Relaxed structures: Ni14GaAl

One point defect at a time was put into Ni14GaAl: Al-on-Ni antisite (site 3 of 5); Ni vacancy (site 4 of 5). The perfect cell has 32 atoms. Its lattice was held, and the atoms relaxed.

Ni14GaAl (P4/mmm), spin-polarized, relaxed in r2SCAN:
{"group": "P4/mmm", "cell": {"a": 4.962, "c": 7.016}, "sites": [["Al", "1d", 0.5, 0.5, 0.5], ["Ga", "1b", 0, 0, 0.5], ["Ni", "1a", 0, 0, 0], ["Ni", "1c", 0.5, 0.5, 0], ["Ni", "2e", 0, 0.5, 0.5], ["Ni", "2f", 0, 0.5, 0], ["Ni", "8r", 0.2504, 0.2504, 0.2446]]}

A neutral Al-on-Ni antisite (site 3 of 5) in Ni14GaAl (P4/mmm), 32-atom cell, spin-polarized, relaxed in r2SCAN:
{"group": "Fmmm", "cell": {"a": 9.924, "b": 9.924, "c": 14.032}, "sites": [["Al", "4b", 0, 0, 0.5], ["Al", "8g", 0.2396, 0, 0], ["Ga", "8h", 0, 0.24, 0], ["Ni", "4a", 0, 0, 0], ["Ni", "8c", 0, 0.25, 0.25], ["Ni", "8d", 0.25, 0, 0.25], ["Ni", "8e", 0.25, 0.25, 0], ["Ni", "8f", 0.25, 0.25, 0.25], ["Ni", "8i", 0, 0, 0.2518], ["Ni", "32p", 0.1248, 0.1243, 0.1295], ["Ni", "32p", 0.1249, 0.1243, 0.375]]}

A neutral Al-on-Ni antisite (site 3 of 5) in Ni14GaAl (P4/mmm), 32-atom cell, spin-polarized, relaxed in PBEsol:
{"group": "Fmmm", "cell": {"a": 9.895, "b": 9.895, "c": 13.935}, "sites": [["Al", "4b", 0, 0, 0.5], ["Al", "8g", 0.2393, 0, 0], ["Ga", "8h", 0, 0.2398, 0], ["Ni", "4a", 0, 0, 0], ["Ni", "8c", 0, 0.25, 0.25], ["Ni", "8d", 0.25, 0, 0.25], ["Ni", "8e", 0.25, 0.25, 0], ["Ni", "8f", 0.25, 0.25, 0.25], ["Ni", "8i", 0, 0, 0.2519], ["Ni", "32p", 0.1251, 0.1249, 0.1291], ["Ni", "32p", 0.1252, 0.1248, 0.3754]]}

A neutral Ni vacancy (site 4 of 5) in Ni14GaAl (P4/mmm), 32-atom cell, spin-polarized, relaxed in r2SCAN:
{"group": "Fmmm", "cell": {"a": 9.924, "b": 9.924, "c": 14.032}, "sites": [["Al", "8d", 0.25, 0, 0.25], ["Ga", "8c", 0, 0.25, 0.25], ["Ni", "4a", 0, 0, 0], ["Ni", "8e", 0.25, 0.25, 0], ["Ni", "8f", 0.25, 0.25, 0.25], ["Ni", "8g", 0.2479, 0, 0.5], ["Ni", "8h", 0, 0.2481, 0.5], ["Ni", "8i", 0, 0, 0.2506], ["Ni", "32p", 0.1238, 0.1234, 0.3795], ["Ni", "32p", 0.1257, 0.1253, 0.1226]]}

A neutral Ni vacancy (site 4 of 5) in Ni14GaAl (P4/mmm), 32-atom cell, spin-polarized, relaxed in PBEsol:
{"group": "Fmmm", "cell": {"a": 9.895, "b": 9.895, "c": 13.935}, "sites": [["Al", "8d", 0.25, 0, 0.25], ["Ga", "8c", 0, 0.25, 0.25], ["Ni", "4a", 0, 0, 0], ["Ni", "8e", 0.25, 0.25, 0], ["Ni", "8f", 0.25, 0.25, 0.25], ["Ni", "8g", 0.249, 0, 0.5], ["Ni", "8h", 0, 0.2492, 0.5], ["Ni", "8i", 0, 0, 0.2509], ["Ni", "32p", 0.1234, 0.1231, 0.3799], ["Ni", "32p", 0.1257, 0.1254, 0.1227]]}
